Crystal record: VNi6P (P4/mmm)

This crystal was modelled from VNi6Sb (P4/mmm) by replacing Sb by P.

Method
r2SCAN: meta-GGA DFT (our DFT code), gave the structure
HSE06: hybrid DFT (our DFT code), relaxed for itself
PBEsol: plane-wave DFT (our DFT code), relaxed for itself

Computing times, on virtual CPUs of a shared AMD EPYC server
Method | k-points | One run
r2SCAN (our DFT code) | 10×10×5 | 45 s on 1 CPU
PBEsol (our DFT code) | 10×10×5 | 30 s on 1 CPU
r2SCAN+rVV10 (our DFT code) | 10×10×5 | 26 s on 1 CPU
MS-PBEl (VASP) | 10×10×5 | not given
HSE06 (our DFT code) | 8×8×4 | 46 s on 4 CPUs
HISS+SOC (our DFT code) | 8×8×4 | 3.3 min on 12 CPUs
One run is the wall time to compute the 8-atom cell from scratch, at fixed geometry with those k-points, plus any analysis of its bands, orbitals and charges, which differs between methods.

The properties listed below are for a state with no moment on Ni. The formation energy's elemental references include orthorhombic P. HSE06 tends to make a metal's bands too wide and its moments too large, so a GGA is often nearer to measurement. The density of states is a broadened average over interpolated bands, and can be 20% or more from the value at the Fermi level itself.

Properties
Property | Method and value
Formation energy (eV/atom) | r2SCAN gives −0.215, HSE06 gives −0.150, PBEsol gives −0.287
Volume per atom (Å³) | r2SCAN gives 10.62, HSE06 gives 10.54, PBEsol gives 10.52
Bulk modulus (GPa) | PBEsol gives 238
Density of states at E_F (states/eV per atom) | r2SCAN gives 0.85, HSE06 gives 0.56, PBEsol gives 0.92
Shear modulus (GPa) | PBEsol gives 96
Debye temperature from elasticity (K) | PBEsol gives 509

It has no band gap in r2SCAN, and the states at the Fermi level are mainly Ni d and V d. It has none in HSE06 or HISS+SOC either. The machine-learned potential PET-OMat-S disagrees on the shear modulus, giving 70 GPa.

Stability
At 0 K, r2SCAN finds no imaginary vibration at the zone centre, though the machine-learned potential PET-OMat-S finds it unstable, with imaginary vibration in a supercell of 32 atoms (down to 35i cm⁻¹).

Structure
The crystal is tetragonal, P4/mmm (No. 123), with a = 3.484 Å, c = 6.996 Å. Its sites are V 1a (0, 0, 0); Ni 1c (1/2, 1/2, 0), 1d (1/2, 1/2, 1/2), 4i (0, 1/2, 0.251); P 1b (0, 0, 1/2).